Zr8Ir5RhFe2 (Cm)

This crystal was modelled from Zr4Rh3Co (Pm) by replacing 83.3% of the Rh by Ir in an ordered pattern, then replacing Co by Fe.

We optimised the atoms and lattice with plane-wave PBEsol, keeping the symmetry. We then ran the hybrid HSE06 on the result. For comparison we relaxed it with the machine-learned potential PET-OMat-S and r2SCAN.

Computing times, on virtual CPUs of a shared AMD EPYC server
Method | k-points | One run
PBEsol | 5×5×5 | 2.7 min on 1 CPU
r2SCAN | 5×5×5 | 87 s on 2 CPUs
HSE06 | 5×5×5 | 3.2 min on 8 CPUs
HISS | 5×5×5 | 3.5 min on 8 CPUs
PET-OMat-S | n/a | under 1 s on 1 CPU
One run is the wall time to compute the 16-atom cell from scratch, at fixed geometry with those k-points, plus any analysis of its bands, orbitals and charges, which differs between methods.

The properties listed below are for a state with no moment on Fe. HSE06 tends to make a metal's bands too wide and its moments too large, so a GGA is often nearer to measurement. The density of states is a broadened average over interpolated bands, and can be 20% or more from the value at the Fermi level itself.

Property | Method and value
Formation energy (eV/atom) | PBEsol gives −0.647, PET-OMat-S gives −0.660, r2SCAN gives −0.648
Volume per atom (Å³) | PBEsol gives 17.36, PET-OMat-S gives 18.04, r2SCAN gives 17.79
Bulk modulus (GPa) | PET-OMat-S gives 149
Density of states within 0.4 eV of E_F (states/eV per atom) | PBEsol gives 0.76, HSE06 gives 0.54, r2SCAN gives 0.70

It has no band gap in PBEsol. It has none in HSE06 or HISS either.

At 0 K, PET-OMat-S finds no imaginary vibration at the zone centre.

data_Zr8Ir5RhFe2
_symmetry_space_group_name_H-M 'Cm'
_symmetry_Int_Tables_number 8
_cell_length_a 10.604
_cell_length_b 8.766
_cell_length_c 7.918
_cell_angle_alpha 90
_cell_angle_beta 130.99
_cell_angle_gamma 90
loop_
_atom_site_label
_atom_site_fract_x
_atom_site_fract_y
_atom_site_fract_z
Fe1 0.0837 0.2496 0.1223
Zr1 0.2493 0.2496 0.0044
Zr2 0.1105 0.2492 0.4925
Zr3 0.9302 0 0.8499
Zr4 0.4284 0 0.8488
Zr5 0.7795 0 0.3385
Zr6 0.2805 0 0.339
Ir1 0.4091 0.2492 0.6216
Rh1 0.6281 0 0.7199
Ir2 0.1268 0 0.7203
Ir3 0.4626 0 0.2176
Ir4 0.9608 0 0.2148